Relaxed structures: Pb2BiTaO6

In Pb2BiTaO6, every Bi atom was replaced by Sc, Fe or La. Each began in the structure of Pb2BiTaO6, and the atoms and the lattice relaxed within its symmetry.

Pb2BiTaO6 (Pmm2), unstable to distortion according to a learned potential, relaxed in rVV10:
{"group": "Pmm2", "cell": {"a": 3.975, "b": 8.013, "c": 5.438}, "sites": [["Bi", "1d", 0.5, 0.5, 0.3743], ["O", "1a", 0, 0, 0.4761], ["O", "1b", 0, 0.5, 0.5701], ["O", "1c", 0.5, 0, 0.0675], ["O", "1d", 0.5, 0.5, 0.9611], ["O", "2h", 0.5, 0.2259, 0.5453], ["Pb", "2g", 0, 0.2687, 0.8381], ["Ta", "1c", 0.5, 0, 0.4036]]}

Pb2ScTaO6 (Pmm2), relaxed in rVV10:
{"group": "Pmm2", "cell": {"a": 4.066, "b": 8.218, "c": 4.223}, "sites": [["O", "1a", 0, 0, 0.4892], ["O", "1b", 0, 0.5, 0.5044], ["O", "1c", 0.5, 0, 0.9876], ["O", "1d", 0.5, 0.5, 0.967], ["O", "2h", 0.5, 0.2386, 0.5042], ["Pb", "2g", 0, 0.2773, 0.8935], ["Sc", "1d", 0.5, 0.5, 0.4435], ["Ta", "1c", 0.5, 0, 0.4325]]}

Pb2LaTaO6 (Pmm2), unstable to distortion according to a learned potential, relaxed in rVV10:
{"group": "Pmm2", "cell": {"a": 4.025, "b": 8.056, "c": 5.462}, "sites": [["La", "1d", 0.5, 0.5, 0.3697], ["O", "1a", 0, 0, 0.4766], ["O", "1b", 0, 0.5, 0.5665], ["O", "1c", 0.5, 0, 0.0757], ["O", "1d", 0.5, 0.5, 0.9559], ["O", "2h", 0.5, 0.2235, 0.5521], ["Pb", "2g", 0, 0.2701, 0.8305], ["Ta", "1c", 0.5, 0, 0.41]]}
